Crystal record: YMnRh2 (Pmmm)

YMnRh2 was built from ScMnRh2 (P4/mmm) by replacing Sc by Ti, then replacing Ti by Y.

How was it computed?
PBEsol: plane-wave DFT (GPAW), gave the structure
PET-OMat-S: machine-learned potential, relaxed for itself
r2SCAN: meta-GGA DFT (VASP), at the PBEsol geometry

Computing times, on virtual CPUs of a shared AMD EPYC server
Method | k-points | One run
PBEsol (GPAW) | 11×10×5 | 5 min on 8 CPUs
r2SCAN (VASP) | 11×10×5 | not given
PET-OMat-S | n/a | under 1 s on 1 CPU
PBEsol+DMFT (w2dynamics) | 12×10×10 | not given
One run is the wall time to compute the 8-atom cell from scratch, at fixed geometry with those k-points, plus any analysis of its bands, orbitals and charges, which differs between methods. DMFT's k-points and times are for primitive cells, which can have fewer atoms, and one run covers its bands and all the iterations of its loop.

The relaxed crystal lies within 0.1 Å of the higher symmetry P4/mmm. In a test of crystals so near a higher symmetry, about one in twenty had stopped over 1 meV per atom short of its minimum. The formation energy's elemental references include antiferromagnetic fcc Mn. The density of states is a broadened average over interpolated bands, and can be 20% or more from the value at the Fermi level itself. Bulk YMnRh2 was computed with one antiparallel order, which can lower its symmetry. At its relaxed geometry under PBEsol, the parallel order ends about 35 meV per magnetic atom higher, and no other order was tried.

What does the calculation predict?
Method | Formation energy (eV/atom) | Volume per atom (Å³) | Bulk modulus (GPa) | Density of states within 0.4 eV of E_F (states/eV per atom)
PBEsol | −0.393 | 16.34 | n/a | 0.55
PET-OMat-S | −0.481 | 17.04 | 120 | n/a
r2SCAN | n/a | n/a | n/a | 0.43

It has no band gap in PBEsol. Dynamical mean-field theory (PBEsol+DMFT in w2dynamics; U = 6 eV and J = 0.76 eV on Mn d; U = 4.5 eV and J = 0.67 eV on Rh d) describes the paramagnet at 600 K. Such results depend on U and J. The paramagnet is a bad metal, in which d electrons of Mn scatter too strongly to form quasiparticles, so it has no mass enhancement. It has unscreened d moments of up to 4.0 μB.

What is known of its stability?
At 0 K, PET-OMat-S finds no imaginary vibration in a supercell of 64 atoms.

Where are the atoms?
The crystal is orthorhombic (Pmmm). Its 8-atom cell in extended XYZ format, in Å:
8
Lattice="0 0 3.4384 4.3482 0 0 0 8.7416 0" pbc="T T T"
Y 0 0 0
Y 0 4.371 0
Mn 2.174 2.185 0
Mn 2.174 6.556 0
Rh 0 2.185 1.719
Rh 2.174 0 1.719
Rh 0 6.556 1.719
Rh 2.174 4.371 1.719